Ir4NiPd3Ge3Si5 (Pm)

Ir4NiPd3Ge3Si5 was built from Co4Ni4Ge3Si5 (Pm; itself made from NiSi by substitution) by replacing Co by Ir, then replacing 75% of the Ni by Pd in an ordered pattern.

Method
The DFT code relaxed the cell in PBEsol, with the DFT code's soft PAW datasets, plane waves to 420 eV, Gaussian smearing of 0.1 eV. A copy was also relaxed with the machine-learned potential PET-OMat-S.

Computing times, on virtual CPUs of a shared Intel Xeon (Granite Rapids) server
Method | k-points | One run
PBEsol | 6×10×3 | 3.8 min on 2 CPUs
r2SCAN | 6×10×3 | 2.1 min on 4 CPUs
PET-OMat-S | n/a | under 1 s on 1 CPU
One run is the wall time to compute the 16-atom cell from scratch, at fixed geometry with those k-points, plus any analysis of its bands, orbitals and charges, which differs between methods.

The density of states is a broadened average over interpolated bands, and can be 20% or more from the value at the Fermi level itself. The properties listed below are for a state with no moment on Ni.

Structure
The crystal is monoclinic, Pm (No. 6), with a = 6.074 Å, b = 3.490 Å, c = 10.939 Å, β = 90.2°. Its sites are Si 1b (0.414, 1/2, 0.9092), 1a (0.934, 0, 0.8416), 1b (0.075, 1/2, 0.6604), 1a (0.575, 0, 0.0933), 1b (0.078, 1/2, 0.1625); Ir 1a (0.298, 0, 0.7504), 1b (0.696, 1/2, 0.2418), 1a (0.299, 0, 0.2503), 1a (0.205, 0, 0.0013); Pd 1b (0.698, 1/2, 0.7514), 1b (0.808, 1/2, 0.9954), 1a (0.181, 0, 0.5061); Ni 1b (0.807, 1/2, 0.5011); Ge 1a (0.589, 0, 0.5900), 1b (0.427, 1/2, 0.4058), 1a (0.915, 0, 0.3395).

Stability
At 0 K, PET-OMat-S finds it unstable, with imaginary vibration in a supercell of 64 atoms (down to 46i cm⁻¹). Its PBEsol energy of mixing from Ir4Ni4Ge3Si5 and Ir4Pd4Ge3Si5 in the Pm structure is +9 meV/atom.

Properties
Property | Method and value
Formation energy (eV/atom) | PBEsol gives −0.589, PET-OMat-S gives −0.524
Volume per atom (Å³) | PBEsol gives 14.49, PET-OMat-S gives 15.02
Bulk modulus (GPa) | PET-OMat-S gives 164
Density of states within 0.4 eV of E_F (states/eV per atom) | PBEsol gives 0.29

It has no band gap in PBEsol.